Relaxed structures: Cu2SiTe3

Films of Cu2SiTe3 with (010) faces were cut to different thicknesses. Each has the bulk's composition, and bare surfaces. Indices refer to the conventional cell of the ordered crystal (Fdd2). The in-plane lattice was held at the bulk's, and all atoms relaxed.

The (010) surface of Cu2SiTe3 (Fdd2), 6.2 Å film, relaxed in PBEsol (VASP):
12
Lattice="7.192 0.0005 0 -2.3376 6.8015 0 0 0 17.2027" pbc="T T F"
Te 2.245 0.913 6.258
Te 4.721 4.383 6.258
Si -2.044 6.592 7.366
Cu 2.887 3.073 7.501
Cu 3.12 0.34 8.601
Te 5.692 1.071 8.613
Cu 5.547 3.741 8.601
Te 0.927 4.472 8.59
Cu -1.878 6.473 9.701
Si 2.721 3.192 9.837
Te 2.293 0.982 10.945
Te 4.672 4.314 10.945

The (010) surface of Cu2SiTe3 (Fdd2), 12.5 Å film, relaxed in PBEsol (VASP):
24
Lattice="7.192 0.0005 0 -2.3376 6.8015 0 0 0 23.4449" pbc="T T F"
Te 2.209 0.553 6.51
Te 4.557 4.208 6.459
Cu 2.654 2.841 7.413
Si -2.042 6.279 7.751
Te 5.89 1.296 8.427
Cu 3.632 0.302 8.595
Cu -1.269 3.981 8.604
Te 1.211 4.523 8.669
Cu 4.691 6.718 10.254
Te 2.223 0.998 10.608
Si 2.341 3.612 10.728
Te 4.804 4.236 10.902
Te 5.973 0.835 12.543
Si 3.51 0.211 12.717
Te 1.054 4.398 12.837
Cu 5.86 3.317 13.191
Cu -0.1 0.58 14.841
Te 2.38 1.122 14.776
Cu 2.463 3.702 14.85
Te 4.721 4.696 15.018
Si -0.874 2.878 15.694
Cu 1.486 6.242 16.031
Te 1.04 3.953 16.935
Te 5.726 0.807 16.986

The (010) surface of Cu2SiTe3 (Fdd2), 18.7 Å film, relaxed in PBEsol (VASP):
36
Lattice="7.192 0.0005 0 -2.3376 6.8015 0 0 0 29.6871" pbc="T T F"
Te 4.539 4.286 6.303
Te 2.305 0.603 6.537
Cu 2.655 2.949 7.325
Si -2.025 6.321 7.634
Cu -1.287 3.976 8.421
Te 5.935 1.277 8.49
Cu 3.673 0.266 8.654
Te 1.186 4.502 8.679
Cu 4.702 6.758 10.351
Te 2.271 0.939 10.684
Si 2.334 3.562 10.719
Te 4.774 4.24 10.708
Te 6.055 0.807 12.665
Si 3.603 0.176 12.785
Cu 5.897 3.333 12.796
Te 1.074 4.346 12.854
Cu 7.138 0.039 14.844
Te 2.333 0.904 14.843
Cu 2.387 3.429 14.844
Te 4.758 4.302 14.844
Te 1.093 4.374 16.833
Cu 3.62 0.142 16.891
Si 5.859 3.337 16.902
Te 6.059 0.813 17.022
Te 2.397 0.909 18.979
Si 2.245 3.436 18.968
Te 4.705 4.35 19.003
Cu -0.008 0.158 19.336
Cu 5.797 3.242 21.033
Te 0.982 4.217 21.008
Te 5.576 0.774 21.197
Cu 0.676 6.727 21.266
Si -1.782 6.662 22.053
Cu 2.929 3.332 22.362
Te 5.033 4.426 23.15
Te 2.277 1.116 23.384
